Relaxed structures: EuFeCoP2

In EuFeCoP2, every Fe atom was replaced by Mn, Cu or Mo. Each began in the structure of EuFeCoP2, and the atoms and the lattice relaxed within its symmetry.

EuMnCoP2 (I-4m2), spin-polarized, relaxed in PBEsol:
{"group": "I-4m2", "cell": {"a": 3.791, "c": 10.083}, "sites": [["Co", "2d", 0, 0.5, 0.75], ["Eu", "2a", 0, 0, 0], ["Mn", "2c", 0, 0.5, 0.25], ["P", "4e", 0, 0, 0.3596]]}

EuMnCoP2 (I-4m2), spin-polarized, relaxed in r2SCAN (doubtful):
{"group": "I-4m2", "cell": {"a": 3.783, "c": 11.675}, "sites": [["Co", "2d", 0, 0.5, 0.75], ["Eu", "2a", 0, 0, 0], ["Mn", "2c", 0, 0.5, 0.25], ["P", "4e", 0, 0, 0.3595]]}

EuCuCoP2 (I-4m2), spin-polarized, relaxed in r2SCAN:
{"group": "I-4m2", "cell": {"a": 3.916, "c": 9.922}, "sites": [["Co", "2d", 0, 0.5, 0.75], ["Cu", "2c", 0, 0.5, 0.25], ["Eu", "2a", 0, 0, 0], ["P", "4e", 0, 0, 0.371]]}

EuMoCoP2 (I-4m2), spin-polarized, relaxed in r2SCAN (doubtful):
{"group": "I-4m2", "cell": {"a": 3.932, "c": 11.263}, "sites": [["Co", "2d", 0, 0.5, 0.75], ["Eu", "2a", 0, 0, 0], ["Mo", "2c", 0, 0.5, 0.25], ["P", "4e", 0, 0, 0.358]]}

EuMoCoP2 (I-4m2), held on the lattice of EuFeCoP2, spin-polarized, relaxed in PBEsol:
{"group": "I-4m2", "cell": {"a": 3.699, "c": 10.657}, "sites": [["Co", "2d", 0, 0.5, 0.75], ["Eu", "2a", 0, 0, 0], ["Mo", "2c", 0, 0.5, 0.25], ["P", "4e", 0, 0, 0.3756]]}

EuMoCoP2 (I-4m2), held on the lattice of EuFeCoP2, spin-polarized, relaxed in r2SCAN:
{"group": "I-4m2", "cell": {"a": 3.703, "c": 11.259}, "sites": [["Co", "2d", 0, 0.5, 0.75], ["Eu", "2a", 0, 0, 0], ["Mo", "2c", 0, 0.5, 0.25], ["P", "4e", 0, 0, 0.3714]]}
